Relaxed structures: Pt2BiTe3

In Pt2BiTe3, one Bi atom in 6 was replaced by In, Sn or Sb. All runs used one cell of 36 atoms, in which the atoms and the lattice relaxed.

Pt2BiTe3 (P-3m1), relaxed in r2SCAN:
{"group": "P-3m1", "cell": {"a": 8.173, "c": 5.402}, "sites": [["Bi", "2d", "1/3", "2/3", 0.2887], ["Pt", "1a", 0, 0, 0], ["Pt", "3e", 0, 0.5, 0], ["Te", "6i", 0.1712, 0.3423, 0.7589]]}

Pt2BiTe3 (P-3m1), relaxed in PBEsol:
{"group": "P-3m1", "cell": {"a": 8.13, "c": 5.227}, "sites": [["Bi", "2d", "1/3", "2/3", 0.707], ["Pt", "1a", 0, 0, 0], ["Pt", "3e", 0, 0.5, 0], ["Te", "6i", 0.1702, 0.3404, 0.2486]]}

Pt2BiTe3 (P-3m1), relaxed in HSE06:
{"group": "P-3m1", "cell": {"a": 8.154, "c": 5.342}, "sites": [["Bi", "2d", "1/3", "2/3", 0.2879], ["Pt", "1a", 0, 0, 0], ["Pt", "3e", 0, 0.5, 0], ["Te", "6i", 0.171, 0.3421, 0.7606]]}

Pt2BiTe3 (started in P-3m1), relaxed in HISS:
{"group": "P-3", "cell": {"a": 8.125, "c": 5.372}, "sites": [["Bi", "2d", "1/3", "2/3", 0.2846], ["Pt", "1a", 0, 0, 0], ["Pt", "3e", 0, 0.5, 0], ["Te", "6g", 0.1709, 0.342, 0.7636]]}

In substituting for Bi in Pt2BiTe3 (P-3m1), 1 in 6, relaxed in r2SCAN:
{"group": "R3", "cell": {"a": 14.074, "c": 16.363}, "sites": [["Bi", "3a", 0, 0, 0.4292], ["Bi", "3a", 0, 0, 0.7631], ["Bi", "9b", 0.0023, 0.6683, 0.2363], ["In", "3a", 0, 0, 0.0996], ["Pt", "9b", 0.0003, 0.3343, 0.9998], ["Pt", "9b", 0.0013, 0.833, 0.6667], ["Pt", "9b", 0.1646, 0.1638, 0.0003], ["Pt", "9b", 0.1658, 0.6671, 0.9996], ["Te", "9b", 0.0002, 0.5048, 0.0802], ["Te", "9b", 0.0005, 0.1617, 0.2527], ["Te", "9b", 0.0007, 0.1631, 0.9183], ["Te", "9b", 0.0028, 0.5077, 0.7483], ["Te", "9b", 0.1623, 0.0012, 0.587], ["Te", "9b", 0.166, 0.8296, 0.7467]]}

In substituting for Bi in Pt2BiTe3 (P-3m1), 1 in 6, relaxed in PBEsol:
{"group": "R3", "cell": {"a": 13.999, "c": 15.821}, "sites": [["Bi", "3a", 0, 0, 0.4305], ["Bi", "3a", 0, 0, 0.7645], ["Bi", "9b", 0.0012, 0.6674, 0.2351], ["In", "3a", 0, 0, 0.1003], ["Pt", "9b", 0.0005, 0.3343, 0.9997], ["Pt", "9b", 0.0013, 0.8329, 0.6671], ["Pt", "9b", 0.1645, 0.1639, 0.0003], ["Pt", "9b", 0.1661, 0.6674, 0.9995], ["Te", "9b", 0.0005, 0.1636, 0.916], ["Te", "9b", 0.0005, 0.5042, 0.0828], ["Te", "9b", 0.0006, 0.1626, 0.2498], ["Te", "9b", 0.0025, 0.5059, 0.7505], ["Te", "9b", 0.1631, 0.0012, 0.5845], ["Te", "9b", 0.1666, 0.8302, 0.7496]]}

In substituting for Bi in Pt2BiTe3 (P-3m1), 1 in 6, relaxed in HSE06:
{"group": "R3", "cell": {"a": 14.032, "c": 16.216}, "sites": [["Bi", "3a", 0, 0, 0.4289], ["Bi", "3a", 0, 0, 0.7627], ["Bi", "9b", 0.0031, 0.6692, 0.2361], ["In", "3a", 0, 0, 0.1018], ["Pt", "9b", 0.0003, 0.3342, 0.9998], ["Pt", "9b", 0.0014, 0.8329, 0.6669], ["Pt", "9b", 0.1642, 0.1633, 0.9999], ["Pt", "9b", 0.1656, 0.6672, 0.9998], ["Te", "9b", 0.0002, 0.5044, 0.0797], ["Te", "9b", 0.0006, 0.1618, 0.2535], ["Te", "9b", 0.0007, 0.1636, 0.9181], ["Te", "9b", 0.0034, 0.5082, 0.7479], ["Te", "9b", 0.1623, 0.0014, 0.5878], ["Te", "9b", 0.1664, 0.8294, 0.7461]]}

Sn substituting for Bi in Pt2BiTe3 (P-3m1), 1 in 6, relaxed in r2SCAN:
{"group": "R3", "cell": {"a": 14.118, "c": 16.233}, "sites": [["Bi", "3a", 0, 0, 0.4292], ["Bi", "3a", 0, 0, 0.7636], ["Bi", "9b", 0.0022, 0.6681, 0.2361], ["Pt", "9b", 0.0001, 0.3327, 0.3334], ["Pt", "9b", 0.0003, 0.833, 0.3326], ["Pt", "9b", 0.0007, 0.8334, 0.6669], ["Pt", "9b", 0.166, 0.1649, 0.0015], ["Sn", "3a", 0, 0, 0.0919], ["Te", "9b", 0.0002, 0.5045, 0.0802], ["Te", "9b", 0.0006, 0.5069, 0.7486], ["Te", "9b", 0.001, 0.1627, 0.9199], ["Te", "9b", 0.162, 0.0005, 0.5864], ["Te", "9b", 0.1622, 0.0003, 0.2521], ["Te", "9b", 0.1646, 0.8304, 0.7475]]}

Sn substituting for Bi in Pt2BiTe3 (P-3m1), 1 in 6, relaxed in PBEsol:
{"group": "R3", "cell": {"a": 14.036, "c": 15.715}, "sites": [["Bi", "3a", 0, 0, 0.4304], ["Bi", "3a", 0, 0, 0.765], ["Bi", "9b", 0.001, 0.667, 0.2351], ["Pt", "9b", 0.0002, 0.3326, 0.3332], ["Pt", "9b", 0.0009, 0.8333, 0.6671], ["Pt", "9b", 0.1655, 0.1647, 0.0016], ["Pt", "9b", 0.1664, 0.6668, 0.999], ["Sn", "3a", 0, 0, 0.095], ["Te", "9b", 0.0005, 0.505, 0.7507], ["Te", "9b", 0.0006, 0.5041, 0.0827], ["Te", "9b", 0.0007, 0.1635, 0.9173], ["Te", "9b", 0.1626, 0, 0.2489], ["Te", "9b", 0.1632, 0.0007, 0.5839], ["Te", "9b", 0.1655, 0.831, 0.7503]]}

Sn substituting for Bi in Pt2BiTe3 (P-3m1), 1 in 6, relaxed in HSE06:
{"group": "R3", "cell": {"a": 14.091, "c": 16.044}, "sites": [["Bi", "3a", 0, 0, 0.429], ["Bi", "3a", 0, 0, 0.7637], ["Bi", "9b", 0.0032, 0.6689, 0.2361], ["Pt", "9b", 0.0007, 0.8334, 0.6672], ["Pt", "9b", 0.0007, 0.8332, 0.3325], ["Pt", "9b", 0.0007, 0.334, 0], ["Pt", "9b", 0.1663, 0.165, 0.0012], ["Sn", "3a", 0, 0, 0.0922], ["Te", "9b", 0.0003, 0.5042, 0.0797], ["Te", "9b", 0.0006, 0.5075, 0.7481], ["Te", "9b", 0.0012, 0.163, 0.9203], ["Te", "9b", 0.1619, 0.0005, 0.5871], ["Te", "9b", 0.1625, 0.0006, 0.2524], ["Te", "9b", 0.1651, 0.8306, 0.747]]}

Sb substituting for Bi in Pt2BiTe3 (P-3m1), 1 in 6, relaxed in r2SCAN:
{"group": "R3", "cell": {"a": 14.144, "c": 16.137}, "sites": [["Bi", "3a", 0, 0, 0.4289], ["Bi", "3a", 0, 0, 0.7634], ["Bi", "9b", 0.0023, 0.6669, 0.5713], ["Pt", "9b", 0.0001, 0.8355, 0.0018], ["Pt", "9b", 0.0002, 0.3327, 0.3332], ["Pt", "9b", 0.0006, 0.8334, 0.667], ["Pt", "9b", 0.1669, 0.1662, 0.3326], ["Sb", "3a", 0, 0, 0.0915], ["Te", "9b", 0, 0.1624, 0.9194], ["Te", "9b", 0.0006, 0.5055, 0.0804], ["Te", "9b", 0.0006, 0.1622, 0.2514], ["Te", "9b", 0.1626, 0.0006, 0.5863], ["Te", "9b", 0.163, 0.8294, 0.748], ["Te", "9b", 0.1632, 0.8296, 0.0807]]}

Sb substituting for Bi in Pt2BiTe3 (P-3m1), 1 in 6, relaxed in PBEsol:
{"group": "R3", "cell": {"a": 14.068, "c": 15.606}, "sites": [["Bi", "3a", 0, 0, 0.4304], ["Bi", "3a", 0, 0, 0.7644], ["Bi", "9b", 0.0025, 0.6669, 0.5698], ["Pt", "9b", 0.0001, 0.3325, 0.3331], ["Pt", "9b", 0.0006, 0.8334, 0.6668], ["Pt", "9b", 0.1644, 0.1644, 0.0023], ["Pt", "9b", 0.1668, 0.1662, 0.3324], ["Sb", "3a", 0, 0, 0.0941], ["Te", "9b", 0.0001, 0.1633, 0.9172], ["Te", "9b", 0.0005, 0.1626, 0.2484], ["Te", "9b", 0.0006, 0.5044, 0.0827], ["Te", "9b", 0.1637, 0.0006, 0.5836], ["Te", "9b", 0.164, 0.8302, 0.0835], ["Te", "9b", 0.1641, 0.8307, 0.7505]]}

Sb substituting for Bi in Pt2BiTe3 (P-3m1), 1 in 6, relaxed in HSE06:
{"group": "R3", "cell": {"a": 14.11, "c": 15.95}, "sites": [["Bi", "3a", 0, 0, 0.4286], ["Bi", "3a", 0, 0, 0.7632], ["Bi", "9b", 0.0026, 0.6669, 0.5714], ["Pt", "9b", 0.0001, 0.8355, 0.002], ["Pt", "9b", 0.0003, 0.3328, 0.3332], ["Pt", "9b", 0.0007, 0.8334, 0.6669], ["Pt", "9b", 0.167, 0.1661, 0.3325], ["Sb", "3a", 0, 0, 0.0916], ["Te", "9b", 0.0006, 0.5055, 0.0798], ["Te", "9b", 0.0006, 0.1622, 0.2518], ["Te", "9b", 0.1624, 0, 0.9201], ["Te", "9b", 0.1628, 0.0007, 0.5867], ["Te", "9b", 0.1631, 0.8296, 0.7476], ["Te", "9b", 0.1635, 0.8298, 0.0802]]}

Sb substituting for Bi in Pt2BiTe3 (P-3m1), 1 in 6, relaxed in HISS:
{"group": "R3", "cell": {"a": 14.062, "c": 16.053}, "sites": [["Bi", "3a", 0, 0, 0.4275], ["Bi", "3a", 0, 0, 0.762], ["Bi", "9b", 0.0026, 0.667, 0.5726], ["Pt", "9b", 0.0001, 0.8354, 0.0017], ["Pt", "9b", 0.0003, 0.3328, 0.3333], ["Pt", "9b", 0.0007, 0.8335, 0.6669], ["Pt", "9b", 0.1671, 0.1662, 0.3326], ["Sb", "3a", 0, 0, 0.09], ["Te", "9b", 0.0005, 0.5054, 0.0788], ["Te", "9b", 0.0006, 0.1624, 0.2532], ["Te", "9b", 0.1625, 0.0001, 0.9211], ["Te", "9b", 0.1628, 0.0007, 0.5878], ["Te", "9b", 0.163, 0.8295, 0.7465], ["Te", "9b", 0.1634, 0.8299, 0.0791]]}
